Relaxed structures: Sr6SeTe5

One point defect at a time was put into Sr6SeTe5: Sr vacancy (site 1 of 2); Te vacancy (site 1 of 3); Se-on-Te antisite (site 3 of 3). The perfect cell has 36 atoms. Its lattice was held, and the atoms relaxed.

A neutral Sr vacancy (site 1 of 2) in Sr6SeTe5 (C2/m), 36-atom cell, spin-polarized, relaxed in r2SCAN:
35
Lattice="1.3537 -7.0386 7.66 1.3537 7.0386 7.66 -10.8408 0 7.6606" pbc="T T T"
Sr -2.774 0 1.993
Sr -4.088 -2.27 5.686
Sr -8.042 0 5.707
Sr -4.088 2.27 5.686
Te -2.718 -4.67 7.668
Te 1.355 -2.444 7.709
Te -2.737 0 7.659
Te 1.355 2.444 7.709
Te -2.718 4.67 7.668
Sr -1.317 -2.259 9.603
Sr -5.479 0 9.586
Sr -1.317 2.259 9.603
Sr -9.422 -2.202 9.707
Sr -9.422 2.202 9.707
Se -7.948 0 11.381
Te -0.012 -4.673 11.479
Te -4.069 -2.349 11.493
Se -0.012 0 11.498
Te -4.069 2.349 11.493
Te -0.012 4.673 11.479
Sr -6.88 -2.227 13.342
Sr -6.88 2.227 13.342
Sr 1.301 -2.297 13.358
Sr -2.63 0 13.361
Sr 1.301 2.297 13.358
Te -5.43 -4.639 15.3
Te -5.432 0 15.322
Te 2.707 0 15.316
Te -5.43 4.639 15.3
Sr -4.033 -2.271 17.28
Sr -8.26 0 17.25
Sr -4.033 2.271 17.28
Te -6.782 -2.332 19.149
Se -2.72 0 19.148
Te -6.782 2.332 19.149

A neutral Sr vacancy (site 1 of 2) in Sr6SeTe5 (C2/m), 36-atom cell, spin-polarized, relaxed in PBEsol:
35
Lattice="1.3346 -6.9365 7.548 1.3346 6.9365 7.548 -10.6858 0 7.5482" pbc="T T T"
Sr -2.737 0 1.961
Sr -4.033 -2.234 5.604
Sr -7.93 0 5.628
Sr -4.033 2.234 5.604
Te -2.684 0 7.548
Te -2.68 -4.592 7.557
Te 1.339 -2.418 7.591
Te 1.339 2.418 7.591
Te -2.68 4.592 7.557
Sr -5.396 0 9.435
Sr -1.288 -2.233 9.47
Sr -1.288 2.233 9.47
Sr -9.295 -2.178 9.559
Sr -9.295 2.178 9.559
Se -7.835 0 11.207
Te -0.011 -4.622 11.327
Te -4.011 -2.312 11.325
Se -0.01 0 11.331
Te -4.011 2.312 11.325
Te -0.011 4.622 11.327
Sr -6.786 -2.196 13.143
Sr -6.786 2.196 13.143
Sr 1.283 -2.265 13.162
Sr -2.589 0 13.169
Sr 1.283 2.265 13.162
Te -5.353 -4.561 15.077
Te -5.351 0 15.094
Te 2.665 0 15.091
Te -5.353 4.561 15.077
Sr -3.975 -2.237 17.031
Sr -8.145 0 16.986
Sr -3.975 2.237 17.031
Te -6.686 -2.294 18.867
Se -2.683 0 18.87
Te -6.686 2.294 18.867

A neutral Te vacancy (site 1 of 3) in Sr6SeTe5 (C2/m), 36-atom cell, spin-polarized, relaxed in r2SCAN:
{"group": "C2/m", "cell": {"a": 15.557, "b": 14.077, "c": 13.274, "beta": 115.22}, "sites": [["Se", "2c", 0, 0, 0.5], ["Se", "4i", 0.1678, 0.5, 0.834], ["Sr", "4i", 0.0004, 0, 0.7433], ["Sr", "4i", 0.1653, 0.5, 0.0759], ["Sr", "4i", 0.1683, 0.5, 0.5911], ["Sr", "8j", 0.005, 0.3385, 0.7531], ["Sr", "8j", 0.1629, 0.1617, 0.5808], ["Sr", "8j", 0.1665, 0.1573, 0.0836], ["Te", "4g", 0, 0.3301, 0], ["Te", "4h", 0, 0.3336, 0.5], ["Te", "4i", 0.1662, 0.5, 0.3332], ["Te", "8j", 0.1655, 0.1682, 0.3322], ["Te", "8j", 0.1683, 0.1677, 0.8344]]}

A neutral Te vacancy (site 1 of 3) in Sr6SeTe5 (C2/m), 36-atom cell, spin-polarized, relaxed in PBEsol (doubtful):
{"group": "C2/m", "cell": {"a": 15.33, "b": 13.873, "c": 13.083, "beta": 115.21}, "sites": [["Se", "2c", 0, 0, 0.5], ["Se", "4i", 0.1682, 0.5, 0.8342], ["Sr", "4i", 0.0013, 0, 0.265], ["Sr", "4i", 0.1644, 0.5, 0.0753], ["Sr", "4i", 0.1676, 0.5, 0.5902], ["Sr", "8j", 0.0042, 0.3386, 0.7526], ["Sr", "8j", 0.1633, 0.1622, 0.581], ["Sr", "8j", 0.1731, 0.1623, 0.0876], ["Te", "4g", 0, 0.328, 0], ["Te", "4h", 0, 0.3331, 0.5], ["Te", "4i", 0.1666, 0.5, 0.3328], ["Te", "8j", 0.1656, 0.1682, 0.3318], ["Te", "8j", 0.1663, 0.1656, 0.8346]]}

A neutral Se-on-Te antisite (site 3 of 3) in Sr6SeTe5 (C2/m), 36-atom cell, relaxed in r2SCAN:
36
Lattice="1.3537 -7.0386 7.66 1.3537 7.0386 7.66 -10.8408 0 7.6606" pbc="T T T"
Te -1.345 -2.349 3.836
Te -1.351 2.343 3.837
Sr -4.114 -2.279 5.709
Sr 0.09 -0.003 5.717
Sr -4.11 2.273 5.699
Te -2.711 -4.66 7.66
Te -10.824 -0.017 7.674
Te -2.711 0.001 7.66
Te -2.711 4.661 7.66
Sr -1.309 -2.279 9.611
Sr -5.512 -0.003 9.603
Sr -9.445 2.268 9.619
Sr -1.313 2.273 9.622
Sr -9.404 -2.346 9.67
Se -8.132 -4.693 11.491
Te -4.077 -2.349 11.485
Se -8.132 -0.02 11.491
Se 0.02 0.011 11.495
Te -4.071 2.343 11.483
Sr -6.741 -6.967 13.313
Sr -6.859 -2.346 13.311
Sr 1.394 2.278 13.337
Sr 1.314 -2.271 13.371
Sr -2.624 0.008 13.371
Sr -6.818 2.268 13.362
Te -5.43 -4.662 15.309
Te -9.465 -2.361 15.336
Te -5.439 -0.017 15.307
Te -9.479 2.377 15.332
Te -5.444 4.678 15.305
Sr -4.029 -2.271 17.27
Sr -0.09 0.008 17.269
Sr -8.168 0.071 17.328
Sr -4.109 2.278 17.304
Se -2.735 0.011 19.145
Te -6.778 -2.337 19.151

A neutral Se-on-Te antisite (site 3 of 3) in Sr6SeTe5 (C2/m), 36-atom cell, relaxed in PBEsol:
36
Lattice="1.3346 -6.9365 7.548 1.3346 6.9365 7.548 -10.6858 0 7.5482" pbc="T T T"
Te -1.327 -2.313 3.781
Te -1.332 2.306 3.781
Sr -4.056 -2.243 5.621
Sr 0.09 -0.003 5.637
Sr -4.052 2.239 5.612
Te -2.672 -4.583 7.548
Te -2.672 0.001 7.548
Te -2.672 4.584 7.548
Te -10.669 -0.021 7.566
Sr -9.268 -2.312 9.532
Sr -1.288 -2.243 9.475
Sr -5.434 -0.003 9.459
Sr -9.309 2.234 9.482
Sr -1.293 2.239 9.484
Te -4.017 -2.313 11.315
Se -8.015 -0.019 11.322
Se 0.02 0.012 11.328
Te -4.013 2.306 11.315
Sr -6.645 -6.864 13.12
Sr -6.762 -2.312 13.112
Sr 1.376 2.245 13.143
Sr 1.295 -2.237 13.172
Sr -2.585 0.007 13.178
Sr -6.721 2.234 13.162
Te -5.351 -4.585 15.086
Te -9.327 -2.331 15.117
Te -5.362 -0.021 15.079
Te -9.345 2.351 15.106
Te -5.369 4.606 15.075
Sr -3.97 -2.237 17.02
Sr -0.09 0.007 17.014
Sr -4.051 2.245 17.049
Sr -8.051 0.072 17.073
Te -6.68 -2.302 18.87
Se -2.695 0.012 18.864
Se -6.68 2.31 18.87
